Relaxed structures: Na3LiB4C4

In Na3LiB4C4, every B atom was replaced by Al or Ga. Each began in the structure of Na3LiB4C4, and the atoms and the lattice relaxed within its symmetry.

Na3LiB4C4 (P-6m2), relaxed in HSE06 (our DFT code):
{"group": "P-6m2", "cell": {"a": 5.568, "c": 4.063}, "sites": [["B", "1f", "2/3", "1/3", 0.5], ["B", "3k", 0.1661, 0.3322, 0.5], ["C", "1d", "1/3", "2/3", 0.5], ["C", "3k", 0.3321, 0.166, 0.5], ["Li", "1a", 0, 0, 0], ["Na", "3j", 0.0011, 0.5006, 0]]}

Na3LiB4C4 (P-6m2), relaxed in MS2 (GPAW):
{"group": "P-6m2", "cell": {"a": 5.57, "c": 4.056}, "sites": [["B", "1f", "2/3", "1/3", 0.5], ["B", "3k", 0.1661, 0.3322, 0.5], ["C", "1d", "1/3", "2/3", 0.5], ["C", "3k", 0.332, 0.166, 0.5], ["Li", "1a", 0, 0, 0], ["Na", "3j", 0.0011, 0.5006, 0]]}

Na3LiB4C4 (P-6m2), relaxed in SCAN+rVV10 (VASP):
{"group": "P-6m2", "cell": {"a": 5.574, "c": 4.024}, "sites": [["B", "1f", "2/3", "1/3", 0.5], ["B", "3k", 0.1659, 0.3319, 0.5], ["C", "1d", "1/3", "2/3", 0.5], ["C", "3k", 0.332, 0.166, 0.5], ["Li", "1a", 0, 0, 0], ["Na", "3j", 0.0008, 0.5004, 0]]}

Na3LiAl4C4 (P-6m2), unstable to distortion according to a learned potential, relaxed in PBEsol (our DFT code):
{"group": "P-6m2", "cell": {"a": 6.801, "c": 4.437}, "sites": [["Al", "1f", "2/3", "1/3", 0.5], ["Al", "3k", 0.1657, 0.3314, 0.5], ["C", "1d", "1/3", "2/3", 0.5], ["C", "3k", 0.3332, 0.1666, 0.5], ["Li", "1a", 0, 0, 0], ["Na", "3j", 0.0026, 0.5013, 0]]}

Na3LiAl4C4 (P-6m2), unstable to distortion according to a learned potential, relaxed in r2SCAN (our DFT code):
{"group": "P-6m2", "cell": {"a": 6.793, "c": 4.456}, "sites": [["Al", "1d", "1/3", "2/3", 0.5], ["Al", "3k", 0.3315, 0.1658, 0.5], ["C", "1f", "2/3", "1/3", 0.5], ["C", "3k", 0.1666, 0.3332, 0.5], ["Li", "1a", 0, 0, 0], ["Na", "3j", 0.5013, 0.0026, 0]]}

Na3LiAl4C4 (P-6m2), unstable to distortion according to a learned potential, relaxed in MS2 (GPAW):
{"group": "P-6m2", "cell": {"a": 6.788, "c": 4.461}, "sites": [["Al", "1f", "2/3", "1/3", 0.5], ["Al", "3k", 0.1657, 0.3315, 0.5], ["C", "1d", "1/3", "2/3", 0.5], ["C", "3k", 0.3332, 0.1666, 0.5], ["Li", "1a", 0, 0, 0], ["Na", "3j", 0.0027, 0.5014, 0]]}

Na3LiAl4C4 (P-6m2), unstable to distortion according to a learned potential, relaxed in SCAN+rVV10 (VASP):
{"group": "P-6m2", "cell": {"a": 6.778, "c": 4.409}, "sites": [["Al", "1f", "2/3", "1/3", 0.5], ["Al", "3k", 0.1657, 0.3315, 0.5], ["C", "1d", "1/3", "2/3", 0.5], ["C", "3k", 0.3332, 0.1666, 0.5], ["Li", "1a", 0, 0, 0], ["Na", "3j", 0.0038, 0.5019, 0]]}

Na3LiGa4C4 (P-6m2), unstable to distortion according to a learned potential, relaxed in PBEsol (our DFT code):
{"group": "P-6m2", "cell": {"a": 6.816, "c": 4.356}, "sites": [["C", "1d", "1/3", "2/3", 0.5], ["C", "3k", 0.3329, 0.1665, 0.5], ["Ga", "1f", "2/3", "1/3", 0.5], ["Ga", "3k", 0.1657, 0.3315, 0.5], ["Li", "1a", 0, 0, 0], ["Na", "3j", 0.0024, 0.5012, 0]]}

Na3LiGa4C4 (P-6m2), unstable to distortion according to a learned potential, relaxed in r2SCAN (our DFT code):
{"group": "P-6m2", "cell": {"a": 6.823, "c": 4.365}, "sites": [["C", "1d", "1/3", "2/3", 0.5], ["C", "3k", 0.3329, 0.1665, 0.5], ["Ga", "1f", "2/3", "1/3", 0.5], ["Ga", "3k", 0.1658, 0.3316, 0.5], ["Li", "1a", 0, 0, 0], ["Na", "3j", 0.0024, 0.5012, 0]]}

Na3LiGa4C4 (P-6m2), unstable to distortion according to a learned potential, relaxed in MS2 (GPAW):
{"group": "P-6m2", "cell": {"a": 6.92, "c": 4.358}, "sites": [["C", "1d", "1/3", "2/3", 0.5], ["C", "3k", 0.333, 0.1665, 0.5], ["Ga", "1f", "2/3", "1/3", 0.5], ["Ga", "3k", 0.1658, 0.3316, 0.5], ["Li", "1a", 0, 0, 0], ["Na", "3j", 0.0026, 0.5013, 0]]}

Na3LiGa4C4 (P-6m2), unstable to distortion according to a learned potential, relaxed in SCAN+rVV10 (VASP):
{"group": "P-6m2", "cell": {"a": 6.814, "c": 4.312}, "sites": [["C", "1d", "1/3", "2/3", 0.5], ["C", "3k", 0.3328, 0.1664, 0.5], ["Ga", "1f", "2/3", "1/3", 0.5], ["Ga", "3k", 0.166, 0.332, 0.5], ["Li", "1a", 0, 0, 0], ["Na", "3j", 0.5005, 0.001, 0]]}
